Relaxed structures: CsRb2ReO4

In CsRb2ReO4, every Re atom was replaced by Mn or Tc. Each began in the structure of CsRb2ReO4, and the atoms and the lattice relaxed within its symmetry.

CsRb2ReO4 (I-4), relaxed in r2SCAN+rVV10:
{"group": "I-4", "cell": {"a": 6.526, "c": 8.013}, "sites": [["Cs", "2a", 0, 0, 0], ["O", "8g", 0.1828, 0.7024, 0.297], ["Rb", "2b", 0, 0, 0.5], ["Rb", "2d", 0, 0.5, 0.75], ["Re", "2c", 0, 0.5, 0.25]]}

CsRb2ReO4 (I-4), relaxed in HISS:
{"group": "I-4", "cell": {"a": 6.486, "c": 8.426}, "sites": [["Cs", "2a", 0, 0, 0], ["O", "8g", 0.1793, 0.701, 0.3016], ["Rb", "2b", 0, 0, 0.5], ["Rb", "2d", 0, 0.5, 0.75], ["Re", "2c", 0, 0.5, 0.25]]}

CsRb2MnO4 (I-4), spin-polarized, unstable to distortion according to a learned potential, relaxed in r2SCAN+rVV10:
{"group": "I-4", "cell": {"a": 5.771, "c": 10.939}, "sites": [["Cs", "2a", 0, 0, 0], ["Mn", "2c", 0, 0.5, 0.25], ["O", "8g", 0.1559, 0.6839, 0.3384], ["Rb", "2b", 0, 0, 0.5], ["Rb", "2d", 0, 0.5, 0.75]]}

CsRb2MnO4 (I-4), spin-polarized, unstable to distortion according to a learned potential, relaxed in HISS:
{"group": "I-4", "cell": {"a": 5.807, "c": 10.957}, "sites": [["Cs", "2a", 0, 0, 0], ["Mn", "2c", 0, 0.5, 0.25], ["O", "8g", 0.1541, 0.6794, 0.3376], ["Rb", "2b", 0, 0, 0.5], ["Rb", "2d", 0, 0.5, 0.75]]}

CsRb2TcO4 (I-4), unstable to distortion according to a learned potential, relaxed in r2SCAN+rVV10 (doubtful: it relaxed to a cell whose proportions differ from the given one's by over 8%):
{"group": "I-4", "cell": {"a": 6.475, "c": 8.232}, "sites": [["Cs", "2a", 0, 0, 0], ["O", "8g", 0.1791, 0.699, 0.3136], ["Rb", "2b", 0, 0, 0.5], ["Rb", "2d", 0, 0.5, 0.75], ["Tc", "2c", 0, 0.5, 0.25]]}

CsRb2TcO4 (I-4), unstable to distortion according to a learned potential, relaxed in HISS:
{"group": "I-4", "cell": {"a": 6.379, "c": 8.925}, "sites": [["Cs", "2a", 0, 0, 0], ["O", "8g", 0.1753, 0.6968, 0.3188], ["Rb", "2b", 0, 0, 0.5], ["Rb", "2d", 0, 0.5, 0.75], ["Tc", "2c", 0, 0.5, 0.25]]}

CsRb2MnO4 (I-4), held on the lattice of CsRb2ReO4, spin-polarized, relaxed in r2SCAN+rVV10:
{"group": "I-4", "cell": {"a": 6.525, "c": 8.016}, "sites": [["Cs", "2a", 0, 0, 0], ["Mn", "2c", 0, 0.5, 0.25], ["O", "8g", 0.1418, 0.6617, 0.3675], ["Rb", "2b", 0, 0, 0.5], ["Rb", "2d", 0, 0.5, 0.75]]}

CsRb2MnO4 (I-4), held on the lattice of CsRb2ReO4, spin-polarized, relaxed in HISS:
{"group": "I-4", "cell": {"a": 6.485, "c": 8.427}, "sites": [["Cs", "2a", 0, 0, 0], ["Mn", "2c", 0, 0.5, 0.25], ["O", "8g", 0.1409, 0.6609, 0.3607], ["Rb", "2b", 0, 0, 0.5], ["Rb", "2d", 0, 0.5, 0.75]]}
